Relaxed structures: Au4InBiSb2

One point defect at a time was put into Au4InBiSb2: Sb vacancy; In-on-Bi antisite. The perfect cell has 32 atoms. Its lattice was held, and the atoms relaxed.

A neutral Sb vacancy in Au4InBiSb2 (I4/mmm), 32-atom cell, relaxed in r2SCAN:
{"group": "I-42m", "cell": {"a": 8.128, "c": 22.912}, "sites": [["Au", "4e", 0, 0, 0.1186], ["Au", "4e", 0, 0, 0.4373], ["Au", "8h", 0, 0.5, 0.1258], ["Au", "8i", 0.2401, 0.2401, 0.5048], ["Au", "8i", 0.2497, 0.2497, 0.7448], ["Bi", "8i", 0.2474, 0.2474, 0.3749], ["In", "8i", 0.2168, 0.2168, 0.6254], ["Sb", "2a", 0, 0, 0], ["Sb", "4c", 0, 0.5, 0], ["Sb", "4d", 0, 0.5, 0.25], ["Sb", "4e", 0, 0, 0.235]]}

A neutral Sb vacancy in Au4InBiSb2 (I4/mmm), 32-atom cell, relaxed in PBEsol:
{"group": "I-42m", "cell": {"a": 8.058, "c": 22.744}, "sites": [["Au", "4e", 0, 0, 0.119], ["Au", "4e", 0, 0, 0.437], ["Au", "8h", 0, 0.5, 0.1259], ["Au", "8i", 0.2358, 0.2358, 0.5045], ["Au", "8i", 0.2498, 0.2498, 0.7455], ["Bi", "8i", 0.2418, 0.2418, 0.3756], ["In", "8i", 0.2243, 0.2243, 0.6254], ["Sb", "2a", 0, 0, 0], ["Sb", "4c", 0, 0.5, 0], ["Sb", "4d", 0, 0.5, 0.25], ["Sb", "4e", 0, 0, 0.2364]]}

A neutral In-on-Bi antisite in Au4InBiSb2 (I4/mmm), 32-atom cell, relaxed in r2SCAN:
{"group": "I4/mmm", "cell": {"a": 8.128, "c": 22.912}, "sites": [["Au", "4e", 0, 0, 0.1276], ["Au", "4e", 0, 0, 0.3731], ["Au", "8f", 0.25, 0.25, 0.25], ["Au", "8g", 0, 0.5, 0.1216], ["Au", "8h", 0.2442, 0.2442, 0.5], ["Bi", "2a", 0, 0, 0], ["Bi", "4d", 0, 0.5, 0.25], ["In", "2b", 0, 0, 0.5], ["In", "4c", 0, 0.5, 0], ["In", "4e", 0, 0, 0.2497], ["Sb", "16m", 0.2481, 0.2481, 0.3757]]}

A neutral In-on-Bi antisite in Au4InBiSb2 (I4/mmm), 32-atom cell, relaxed in PBEsol:
{"group": "I4/mmm", "cell": {"a": 8.058, "c": 22.744}, "sites": [["Au", "4e", 0, 0, 0.128], ["Au", "4e", 0, 0, 0.3737], ["Au", "8f", 0.25, 0.25, 0.25], ["Au", "8g", 0, 0.5, 0.1216], ["Au", "8h", 0.2443, 0.2443, 0.5], ["Bi", "2a", 0, 0, 0], ["Bi", "4d", 0, 0.5, 0.25], ["In", "2b", 0, 0, 0.5], ["In", "4c", 0, 0.5, 0], ["In", "4e", 0, 0, 0.2505], ["Sb", "16m", 0.2489, 0.2489, 0.3756]]}
